Crystal record: SiPdGe (P-62m)

This crystal was modelled from TiPdGe (P-62m) by replacing Ti by Si.

How was it computed?
Structure relaxed by r2SCAN in our DFT code. Relaxed separately: PBEsol (our DFT code) and the machine-learned potential MACE-MPA-0.

Computing times, on virtual CPUs of a shared AMD EPYC server
Method | k-points | One run
r2SCAN (our DFT code) | 6×6×10 | 76 s on 1 CPU
r2SCAN (VASP) | 6×6×10 | not given
PBEsol (our DFT code) | 6×6×10 | 51 s on 1 CPU
HISS (our DFT code) | 6×6×10 | 69 s on 8 CPUs
HSE06 (our DFT code) | 6×6×10 | 66 s on 8 CPUs
MACE-MPA-0 | n/a | under 1 s on 1 CPU
PBEsol+DMFT (w2dynamics) | 8×6×6 | not given
One run is the wall time to compute the 9-atom cell from scratch, at fixed geometry with those k-points, plus any analysis of its bands, orbitals and charges, which differs between methods. DMFT's k-points and times are for primitive cells, which can have fewer atoms, and one run covers its bands and all the iterations of its loop.

An atom moved by 1.1 Å as the cell relaxed, so its bonds may not be those that it was built with. A machine-learned potential finds that this structure, once disturbed, distorts and gains at least 131 meV per atom. The density of states is a broadened average over interpolated bands, and can be 20% or more from the value at the Fermi level itself.

Where are the atoms?
The crystal is hexagonal (P-62m). Its primitive cell in extended XYZ format, in Å:
9
Lattice="6.5442 0 0 -3.2721 5.6674 0 0 0 4.2809" pbc="T T T"
Si 3.857 0 0
Si 1.343 2.327 0
Si -1.929 3.34 0
Ge 0 0 0
Ge 0 3.778 2.14
Ge 3.272 1.889 2.14
Pd 4.949 0 2.14
Pd 0.798 1.382 2.14
Pd -2.474 4.286 2.14

What does the calculation predict?
Property | Method and value
Formation energy (eV/atom) | r2SCAN gives 0.105, PBEsol gives −0.039, MACE-MPA-0 gives −0.013
Volume per atom (Å³) | r2SCAN gives 17.64, PBEsol gives 17.11, MACE-MPA-0 gives 17.27
Density of states at E_F (states/eV per atom) | r2SCAN gives 0.45, PBEsol gives 0.48
Highest phonon at Γ (cm⁻¹) | PBEsol gives 313, MACE-MPA-0 gives 267

It has no band gap in r2SCAN. It has none in HISS or HSE06 either. Dynamical mean-field theory (PBEsol+DMFT in w2dynamics; U = 5.1 eV and J = 0.7 eV on Pd d) describes the paramagnet at 600 K. Such results depend on U and J. The paramagnet is a Fermi liquid. It has a mass enhancement of 1.0 and no large unscreened d moment.

What is known of its stability?
At 0 K, PBEsol finds it unstable, with imaginary vibration at the zone centre (down to 74i cm⁻¹). In r2SCAN it is unstable against its elements.